Relaxed structures: Cr2N

In Cr2N, every N atom was replaced by O, P or As. Each began in the structure of Cr2N, and the atoms and the lattice relaxed within its symmetry.

Cr2N (Pbcn), relaxed in PBEsol (our DFT code):
{"group": "Pbcn", "cell": {"a": 4.375, "b": 5.456, "c": 4.675}, "sites": [["Cr", "8d", 0.2462, 0.1261, 0.5854], ["N", "4c", 0, 0.3735, 0.75]]}

Cr2N (Pbcn), relaxed in r2SCAN (our DFT code):
{"group": "Pbcn", "cell": {"a": 4.404, "b": 5.486, "c": 4.685}, "sites": [["Cr", "8d", 0.2456, 0.1276, 0.5869], ["N", "4c", 0, 0.3744, 0.75]]}

Cr2N (Pbcn), relaxed in OFR2 (VASP):
{"group": "Pbcn", "cell": {"a": 4.4, "b": 5.485, "c": 4.687}, "sites": [["Cr", "8d", 0.2423, 0.1243, 0.5852], ["N", "4c", 0, 0.3744, 0.75]]}

Cr2N (Pbcn), relaxed in HSE06 (our DFT code):
{"group": "Pbcn", "cell": {"a": 4.334, "b": 5.472, "c": 4.66}, "sites": [["Cr", "8d", 0.2476, 0.1337, 0.5932], ["N", "4c", 0, 0.3796, 0.75]]}

Cr2O (Pbcn), unstable to distortion according to a learned potential, relaxed in PBEsol (our DFT code):
{"group": "Pbcn", "cell": {"a": 4.772, "b": 5.236, "c": 4.528}, "sites": [["Cr", "8d", 0.2186, 0.1113, 0.9193], ["O", "4c", 0, 0.3846, 0.75]]}

Cr2O (Pbcn), unstable to distortion according to a learned potential, relaxed in r2SCAN (our DFT code):
{"group": "Pbcn", "cell": {"a": 4.884, "b": 5.254, "c": 4.484}, "sites": [["Cr", "8d", 0.214, 0.1033, 0.9269], ["O", "4c", 0, 0.3863, 0.75]]}

Cr2O (Pbcn), unstable to distortion according to a learned potential, relaxed in OFR2 (VASP):
{"group": "Pbcn", "cell": {"a": 4.865, "b": 5.243, "c": 4.48}, "sites": [["Cr", "8d", 0.2124, 0.1031, 0.9273], ["O", "4c", 0, 0.3869, 0.75]]}

Cr2O (Pbcn), unstable to distortion according to a learned potential, relaxed in HSE06 (our DFT code):
{"group": "Pbcn", "cell": {"a": 4.883, "b": 5.225, "c": 4.44}, "sites": [["Cr", "8d", 0.2145, 0.1006, 0.9334], ["O", "4c", 0, 0.3812, 0.75]]}

Cr2P (started in Fm-3m), spin-polarized, relaxed in r2SCAN (our DFT code) (doubtful):
{"group": "I4/mmm", "cell": {"a": 3.958, "c": 5.595}, "sites": [["Cr", "4d", 0, 0.5, 0.25], ["P", "2b", 0, 0, 0.5]]}

Cr2P (started in Fm-3m), spin-polarized, relaxed in OFR2 (VASP):
{"group": "I4/mmm", "cell": {"a": 3.834, "c": 5.421}, "sites": [["Cr", "4d", 0, 0.5, 0.25], ["P", "2b", 0, 0, 0.5]]}

Cr2P (started in Fm-3m), spin-polarized, relaxed in HSE06 (our DFT code) (doubtful):
{"group": "I4/mmm", "cell": {"a": 4.005, "c": 5.661}, "sites": [["Cr", "4d", 0, 0.5, 0.25], ["P", "2b", 0, 0, 0.5]]}

Cr2As (Fm-3m), spin-polarized, not the ground state, relaxed in r2SCAN (our DFT code) (doubtful):
{"group": "Fm-3m", "cell": {"a": 5.863}, "sites": [["As", "4b", 0, 0, 0.5], ["Cr", "8c", 0.25, 0.25, 0.25]]}

Cr2As (started in Fm-3m), spin-polarized, not the ground state, relaxed in HSE06 (our DFT code) (doubtful):
{"group": "I4/mmm", "cell": {"a": 4.395, "c": 6.215}, "sites": [["As", "2b", 0, 0, 0.5], ["Cr", "4d", 0, 0.5, 0.25]]}

Cr2O (Pbcn), held on the lattice of Cr2N, relaxed in PBEsol (our DFT code):
{"group": "Pbcn", "cell": {"a": 4.375, "b": 5.456, "c": 4.675}, "sites": [["Cr", "8d", 0.2354, 0.1404, 0.5919], ["O", "4c", 0, 0.3906, 0.75]]}

Cr2O (Pbcn), held on the lattice of Cr2N, relaxed in r2SCAN (our DFT code):
{"group": "Pbcn", "cell": {"a": 4.404, "b": 5.486, "c": 4.685}, "sites": [["Cr", "8d", 0.2339, 0.1443, 0.5952], ["O", "4c", 0, 0.397, 0.75]]}

Cr2O (Pbcn), held on the lattice of Cr2N, relaxed in OFR2 (VASP):
{"group": "Pbcn", "cell": {"a": 4.4, "b": 5.485, "c": 4.687}, "sites": [["Cr", "8d", 0.2331, 0.1432, 0.5932], ["O", "4c", 0, 0.3968, 0.75]]}

Cr2O (Pbcn), held on the lattice of Cr2N, relaxed in HSE06 (our DFT code):
{"group": "Pbcn", "cell": {"a": 4.332, "b": 5.473, "c": 4.662}, "sites": [["Cr", "8d", 0.2362, 0.1535, 0.598], ["O", "4c", 0, 0.408, 0.75]]}
